Relaxed structures: ZnGeN2

Hydrostatic pressure was applied to ZnGeN2. The atoms and the lattice relaxed at each pressure.

ZnGeN2 (R3m), at 2.5 GPa, relaxed in PBEsol (VASP) (doubtful):
{"group": "R3m", "cell": {"a": 3.167, "c": 15.68}, "sites": [["Ge", "3a", 0, 0, 0.0065], ["N", "3a", 0, 0, 0.1196], ["N", "3a", 0, 0, 0.6278], ["Zn", "3a", 0, 0, 0.4962]]}

ZnGeN2 (R3m), at 5 GPa, relaxed in PBEsol (VASP) (doubtful):
{"group": "R3m", "cell": {"a": 3.153, "c": 15.608}, "sites": [["Ge", "3a", 0, 0, 0.0063], ["N", "3a", 0, 0, 0.1197], ["N", "3a", 0, 0, 0.6276], ["Zn", "3a", 0, 0, 0.4964]]}

ZnGeN2 (R3m), at 7.5 GPa, relaxed in PBEsol (VASP) (doubtful):
{"group": "R3m", "cell": {"a": 3.139, "c": 15.542}, "sites": [["Ge", "3a", 0, 0, 0.9938], ["N", "3a", 0, 0, 0.3725], ["N", "3a", 0, 0, 0.8803], ["Zn", "3a", 0, 0, 0.5034]]}
